Relaxed structures: HfTiSi4

Films of HfTiSi4 with (010) faces were cut to different thicknesses. Each has the bulk's composition, and bare surfaces. Indices refer to the conventional cell of the ordered crystal (Amm2). The in-plane lattice was held at the bulk's, and all atoms relaxed.

The (010) surface of HfTiSi4 (Amm2), 3.6 Å film, relaxed in PBEsol (VASP):
12
Lattice="13.884 0 0 0 3.5988 0 0 0 14.7915" pbc="T T F"
Si 0.194 1.799 5.767
Si 12.519 0 6.212
Si 4.071 0 6.324
Ti 5.973 1.799 6.645
Si 10.499 1.799 6.956
Hf 1.455 0 7.273
Hf 8.397 0 7.519
Si 3.557 1.799 7.836
Ti 12.915 1.799 8.147
Si 11.013 0 8.468
Si 5.577 0 8.58
Si 7.136 1.799 9.025
